Monoclinic In2BNP2 from first principles

This crystal was derived from Ga2BNP2 (Cm; itself made from GaP by substitution) by replacing Ga by In.

Structure relaxed by r2SCAN in the program VASP. Also run on that structure: the hybrid HSE06 (VASP) and RPA@r2SCAN (VASP). Relaxed separately: PBEsol (VASP).

Computing times, on virtual CPUs of a shared Intel Xeon server
Method | k-points | One run
r2SCAN (VASP) | 11×9×11 | 3.6 min on 4 CPUs
PBEsol (VASP) | 11×9×11 | 2.4 min on 2 CPUs
r2SCAN+rVV10 (VASP) | 11×9×11 | 4.4 min on 4 CPUs
MS0 (VASP) | 11×9×11 | 4.7 min on 4 CPUs
HSE06 (VASP) | 6×5×6 | 18 min on 16 CPUs
RPA@r2SCAN (VASP) | n/a | 97 min on 16 CPUs
One run is the wall time to compute the 6-atom cell from scratch, at fixed geometry with those k-points, plus any analysis of its bands, orbitals and charges, which differs between methods. The RPA's time for a cell covers about twenty starts of its program, on the primitive cell and several k-meshes, which count as one run.

The formation energy's elemental references include orthorhombic P. The RPA's numerical error is about 5 meV per atom in a crystal with a clear gap and 15 in one without, or at times three times that, so it doesn't resolve smaller differences. The density of states is a broadened average over interpolated bands, and can be 20% or more from the value at the Fermi level itself.

data_In2BNP2
_symmetry_space_group_name_H-M 'Cm'
_symmetry_Int_Tables_number 8
_cell_length_a 11.847
_cell_length_b 3.6
_cell_length_c 5.295
_cell_angle_alpha 90
_cell_angle_beta 114.69
_cell_angle_gamma 90
loop_
_atom_site_label
_atom_site_fract_x
_atom_site_fract_y
_atom_site_fract_z
B1 0.9751 0 0.0143
N1 0.8603 0 0.0695
P1 0.4932 0 0.8164
P2 0.1435 0 0.3476
In1 0.6807 0 0.7011
In2 0.3472 0 0.3011

Band gap (eV): r2SCAN gives 0.04, HSE06 gives 0.51, PBEsol gives 0.00
Formation energy (eV/atom): r2SCAN gives −0.174, PBEsol gives −0.101, RPA@r2SCAN gives −0.133
Volume per atom (Å³): r2SCAN gives 17.10, PBEsol gives 16.83
Density of states at E_F (states/eV per atom): PBEsol gives 0.06

At 0 K, the machine-learned potential SevenNet-l3i5 finds no imaginary vibration in a supercell of 48 atoms.